Relaxed structures: CH4

In CH4 at 8 GPa, every C atom was replaced by Si, Ge, Sn or Pb. Each began in the structure of CH4, and the atoms and the lattice relaxed at 8 GPa within its symmetry.

CH4 (C2/c), at 8 GPa, relaxed in r2SCAN+rVV10:
{"group": "C2/c", "cell": {"a": 6.289, "b": 3.305, "c": 6.197, "beta": 119.74}, "sites": [["C", "4e", 0, 0.0929, 0.25], ["H", "8f", 0.0203, 0.2817, 0.4014], ["H", "8f", 0.1604, 0.0972, 0.8141]]}

SiH4 (C2/c), at 8 GPa, relaxed in r2SCAN+rVV10:
{"group": "C2/c", "cell": {"a": 7.143, "b": 3.643, "c": 6.988, "beta": 119.63}, "sites": [["H", "8f", 0.0427, 0.2949, 0.4379], ["H", "8f", 0.1888, 0.1758, 0.8117], ["Si", "4e", 0, 0.0583, 0.25]]}

SiH4 (C2/c), at 8 GPa, relaxed in rVV10:
{"group": "C2/c", "cell": {"a": 7.179, "b": 3.671, "c": 7.007, "beta": 119.49}, "sites": [["H", "8f", 0.0407, 0.2975, 0.4373], ["H", "8f", 0.1887, 0.1709, 0.8129], ["Si", "4e", 0, 0.0618, 0.25]]}

GeH4 (C2/c), at 8 GPa, relaxed in r2SCAN+rVV10:
{"group": "C2/c", "cell": {"a": 7.321, "b": 3.697, "c": 7.126, "beta": 120.4}, "sites": [["Ge", "4e", 0, 0.0682, 0.25], ["H", "8f", 0.0405, 0.3075, 0.4392], ["H", "8f", 0.191, 0.1687, 0.8162]]}

GeH4 (C2/c), at 8 GPa, relaxed in rVV10:
{"group": "C2/c", "cell": {"a": 7.361, "b": 3.732, "c": 7.134, "beta": 120.07}, "sites": [["Ge", "4e", 0, 0.073, 0.25], ["H", "8f", 0.0373, 0.3131, 0.4396], ["H", "8f", 0.192, 0.1638, 0.8189]]}

SnH4 (C2/c), at 8 GPa, relaxed in r2SCAN+rVV10:
{"group": "C2/c", "cell": {"a": 7.798, "b": 3.766, "c": 7.338, "beta": 118.15}, "sites": [["H", "8f", 0.1386, 0.4808, 0.6839], ["H", "8f", 0.1439, 0.0454, 0.4535], ["Sn", "4e", 0, 0.2179, 0.75]]}

SnH4 (C2/c), at 8 GPa, relaxed in rVV10:
{"group": "C2/c", "cell": {"a": 7.809, "b": 3.813, "c": 7.456, "beta": 118.88}, "sites": [["H", "8f", 0.1379, 0.4701, 0.683], ["H", "8f", 0.1474, 0.0557, 0.4536], ["Sn", "4e", 0, 0.2073, 0.75]]}

PbH4 (C2/c), at 8 GPa, relaxed in r2SCAN+rVV10:
{"group": "C2/c", "cell": {"a": 6.761, "b": 4.044, "c": 6.74, "beta": 107.13}, "sites": [["H", "8f", 0.127, 0.2918, 0.1247], ["H", "8f", 0.216, 0.1831, 0.4698], ["Pb", "4e", 0, 0.3143, 0.75]]}

PbH4 (C2/c), at 8 GPa, relaxed in rVV10:
{"group": "C2/c", "cell": {"a": 6.852, "b": 4.096, "c": 6.827, "beta": 107.6}, "sites": [["H", "8f", 0.1267, 0.2881, 0.1249], ["H", "8f", 0.2165, 0.1825, 0.471], ["Pb", "4e", 0, 0.3098, 0.75]]}
